Monoclinic Y2Sc2AlInN6 from first principles

This crystal was derived from YScInN3 (P2/m; itself made from ScN by substitution) by replacing 50% of the In by Al in an ordered pattern.

Method
The geometry is from PBEsol (VASP, 520 eV cutoff) under symmetry constraints. Single-point runs followed with the hybrid r2SCAN0 (VASP). Values from the machine-learned potential MACE-MPA-0 follow a separate relaxation.

Computing times, on virtual CPUs of a shared Intel Xeon server
Method | k-points | One run
PBEsol (VASP) | 5×8×4 | 5.5 min on 1 CPU
revTPSS (VASP) | 5×8×4 | 6.6 min on 2 CPUs
r2SCAN0 (VASP) | 3×5×2 | 6.1 min on 12 CPUs
MACE-MPA-0 | n/a | under 1 s on 1 CPU
One run is the wall time to compute the 12-atom cell from scratch, at fixed geometry with those k-points, plus any analysis of its bands, orbitals and charges, which differs between methods.

A machine-learned potential finds that this structure, once disturbed, distorts and gains at least 11 meV per atom. The r2SCAN0 k-mesh misses a band edge, which was reached by a step of 0.46 eV along the PBEsol bands.

Properties
Property | Method and value
Band gap (eV) | PBEsol gives 0.72, r2SCAN0 gives 2.86
Formation energy (eV/atom) | PBEsol gives −1.373, MACE-MPA-0 gives −1.252
Volume per atom (Å³) | PBEsol gives 12.12, MACE-MPA-0 gives 12.43
Bulk modulus (GPa) | PBEsol gives 190, MACE-MPA-0 gives 181

In PBEsol the gap is indirect; the valence edge is mainly N p; the conduction edge is mainly Sc d and Y d.

Stability
At 0 K, PBEsol finds it unstable, with imaginary vibration at the zone centre (down to 43i cm⁻¹).

Structure
The crystal is monoclinic (P2/m). Its primitive cell in POSCAR format:
Y2Sc2AlInN6
1.0
5.6514 0 -0.0102
0 3.2772 0
-0.0142 0 7.8507
N Sc Y Al In
6 2 2 1 1
Direct
0.6791 0 0.8454
0.1638 0.5 0.8418
0 0 0.5
0.8362 0.5 0.1582
0.5 0.5 0.5
0.3209 0 0.1546
0.33 0 0.6724
0.67 0 0.3276
0.1676 0.5 0.3246
0.8324 0.5 0.6754
0 0 0
0.5 0.5 0